Relaxed structures: B2AsSb

In B2AsSb, every Sb atom was replaced by N or Bi. Each began in the structure of B2AsSb, and the atoms and the lattice relaxed within its symmetry.

B2AsSb (P-4m2), relaxed in PBE+SOC (VASP):
{"group": "P-4m2", "cell": {"a": 3.568, "c": 5.069}, "sites": [["As", "1c", 0.5, 0.5, 0.5], ["B", "2g", 0, 0.5, 0.7297], ["Sb", "1a", 0, 0, 0]]}

B2AsSb (P-4m2), relaxed in SCAN (VASP):
{"group": "P-4m2", "cell": {"a": 3.545, "c": 5.04}, "sites": [["As", "1c", 0.5, 0.5, 0.5], ["B", "2g", 0, 0.5, 0.7286], ["Sb", "1a", 0, 0, 0]]}

B2AsSb (P-4m2), relaxed in PBE+D3(BJ) (CP2K):
{"group": "P-4m2", "cell": {"a": 3.54, "c": 5.025}, "sites": [["As", "1c", 0.5, 0.5, 0.5], ["B", "2g", 0, 0.5, 0.7295], ["Sb", "1a", 0, 0, 0]]}

B2AsN (P-4m2), relaxed in PBE+SOC (VASP):
{"group": "P-4m2", "cell": {"a": 2.998, "c": 4.306}, "sites": [["As", "1c", 0.5, 0.5, 0.5], ["B", "2g", 0, 0.5, 0.8038], ["N", "1a", 0, 0, 0]]}

B2AsBi (P-4m2), relaxed in PBE+SOC (VASP):
{"group": "P-4m2", "cell": {"a": 3.64, "c": 5.224}, "sites": [["As", "1c", 0.5, 0.5, 0.5], ["B", "2g", 0, 0.5, 0.7177], ["Bi", "1a", 0, 0, 0]]}

B2AsBi (P-4m2), relaxed in SCAN (VASP):
{"group": "P-4m2", "cell": {"a": 3.613, "c": 5.185}, "sites": [["As", "1c", 0.5, 0.5, 0.5], ["B", "2g", 0, 0.5, 0.7173], ["Bi", "1a", 0, 0, 0]]}

B2AsBi (P-4m2), relaxed in PBE+D3(BJ) (CP2K):
{"group": "P-4m2", "cell": {"a": 3.613, "c": 5.164}, "sites": [["As", "1c", 0.5, 0.5, 0.5], ["B", "2g", 0, 0.5, 0.7189], ["Bi", "1a", 0, 0, 0]]}

B2AsBi (P-4m2), held on the lattice of B2AsSb, relaxed in PBE+SOC (VASP):
{"group": "P-4m2", "cell": {"a": 3.568, "c": 5.069}, "sites": [["As", "1c", 0.5, 0.5, 0.5], ["B", "2g", 0, 0.5, 0.7165], ["Bi", "1a", 0, 0, 0]]}

B2AsBi (P-4m2), held on the lattice of B2AsSb, relaxed in SCAN (VASP):
{"group": "P-4m2", "cell": {"a": 3.545, "c": 5.04}, "sites": [["As", "1c", 0.5, 0.5, 0.5], ["B", "2g", 0, 0.5, 0.7162], ["Bi", "1a", 0, 0, 0]]}

B2AsBi (P-4m2), held on the lattice of B2AsSb, relaxed in PBE+D3(BJ) (CP2K):
{"group": "P-4m2", "cell": {"a": 3.54, "c": 5.025}, "sites": [["As", "1c", 0.5, 0.5, 0.5], ["B", "2g", 0, 0.5, 0.7175], ["Bi", "1a", 0, 0, 0]]}
